Relaxed structures: Tl2CdGeTe4

In Tl2CdGeTe4, every Ge atom was replaced by Ti or Sn. Each began in the structure of Tl2CdGeTe4, and the atoms and the lattice relaxed within its symmetry.

Tl2CdGeTe4 (I-42m), relaxed in PBE (VASP):
{"group": "I-42m", "cell": {"a": 8.63, "c": 7.195}, "sites": [["Cd", "2b", 0, 0, 0.5], ["Ge", "2a", 0, 0, 0], ["Te", "8i", 0.1724, 0.1724, 0.224], ["Tl", "4c", 0, 0.5, 0]]}

Tl2CdSnTe4 (I-42m), relaxed in PBE (VASP):
{"group": "I-42m", "cell": {"a": 8.691, "c": 7.311}, "sites": [["Cd", "2b", 0, 0, 0.5], ["Sn", "2a", 0, 0, 0], ["Te", "8i", 0.1791, 0.1791, 0.24], ["Tl", "4c", 0, 0.5, 0]]}

Tl2CdSnTe4 (I-42m), held on the lattice of Tl2CdGeTe4, relaxed in PBE (VASP):
{"group": "I-42m", "cell": {"a": 8.63, "c": 7.195}, "sites": [["Cd", "2b", 0, 0, 0.5], ["Sn", "2a", 0, 0, 0], ["Te", "8i", 0.1814, 0.1814, 0.241], ["Tl", "4c", 0, 0.5, 0]]}
